Relaxed structures: Ag4In

Films of Ag4In with (10-11) faces were cut to different thicknesses. Each has the bulk's composition, and bare surfaces. Indices refer to the conventional cell of the ordered crystal (R-3m). On the cubic axes of the simpler crystal in which Ag and In aren't told apart, (10-11) is of the type {733}. The in-plane lattice was held at the bulk's, and all atoms relaxed.

The (10-11) surface of Ag4In (R-3m), 5.1 Å film, relaxed in r2SCAN:
10
Lattice="11.9467 -0.0015 0 -0.3799 2.9903 0 0 0 17.6413" pbc="T T F"
Ag 6.434 2.337 6.95
In 11.627 1.477 7.098
Ag 9.115 2.677 7.609
Ag 2.123 0.27 7.759
Ag 4.792 0.609 8.412
Ag 7.534 0.957 9.229
Ag 10.203 1.296 9.882
Ag 2.832 1.879 10.032
In 0.699 0.089 10.543
Ag 5.512 2.22 10.692

The (10-11) surface of Ag4In (R-3m), 5.1 Å film, relaxed in PBEsol:
10
Lattice="11.8057 0 0 -0.3751 2.9521 0 0 0 17.6413" pbc="T T F"
Ag 2.291 0.291 7.119
Ag 6.697 2.351 7.118
In 11.578 1.471 7.26
Ag 4.802 0.61 8.173
Ag 9.225 2.672 8.172
Ag 7.378 0.937 9.468
Ag 2.581 1.828 9.469
In 0.602 0.077 10.381
Ag 9.89 1.256 10.522
Ag 5.109 2.149 10.523

The (10-11) surface of Ag4In (R-3m), 10.3 Å film, relaxed in r2SCAN:
20
Lattice="11.9467 -0.0015 0 -0.3799 2.9903 0 0 0 22.7817" pbc="T T F"
Ag 2.24 0.285 6.933
In 11.56 1.469 6.963
Ag 6.811 2.385 7.282
Ag 4.808 0.611 8.164
Ag 9.357 2.708 8.447
Ag 2.487 1.835 9.273
Ag 7.354 0.934 9.634
In 0.323 0.041 9.947
Ag 4.927 2.145 10.697
Ag 9.82 1.248 11.019
Ag 2.885 0.367 11.763
Ag 7.399 2.459 12.084
In 0.436 1.575 12.834
Ag 5.352 0.68 13.147
Ag 9.839 2.769 13.509
Ag 2.968 1.896 14.335
Ag 7.898 1.003 14.618
Ag 5.514 2.22 15.5
In 1.145 0.146 15.819
Ag 10.465 1.33 15.848

The (10-11) surface of Ag4In (R-3m), 10.3 Å film, relaxed in PBEsol:
20
Lattice="11.8057 0 0 -0.3751 2.9521 0 0 0 22.7817" pbc="T T F"
Ag 2.198 0.279 7.001
In 11.41 1.45 7.009
Ag 6.724 2.354 7.318
Ag 4.745 0.603 8.209
Ag 9.237 2.673 8.476
Ag 2.452 1.811 9.317
Ag 7.258 0.922 9.651
In 0.312 0.04 9.954
Ag 4.868 2.118 10.707
Ag 9.705 1.233 11.011
Ag 2.85 0.362 11.77
Ag 7.312 2.429 12.075
In 0.438 1.556 12.828
Ag 5.298 0.673 13.131
Ag 9.729 2.736 13.465
Ag 2.944 1.874 14.305
Ag 7.811 0.992 14.573
Ag 5.457 2.193 15.463
In 1.146 0.146 15.773
Ag 10.358 1.316 15.781
